Relaxed structures: Ni3Fe

In Ni3Fe, one Fe atom in 8 was replaced by Mn, Co or Cu. All runs used one cell of 32 atoms, in which the atoms and the lattice relaxed.

Cu substituting for Fe in Ni3Fe (Pm-3m), 1 in 8, spin-polarized, relaxed in PBE (VASP):
{"group": "Pm-3m", "cell": {"a": 7.084}, "sites": [["Cu", "1a", 0, 0, 0], ["Fe", "1b", 0.5, 0.5, 0.5], ["Fe", "3c", 0, 0.5, 0.5], ["Fe", "3d", 0, 0, 0.5], ["Ni", "12i", 0, 0.2517, 0.2517], ["Ni", "12j", 0.2504, 0.2504, 0.5]]}
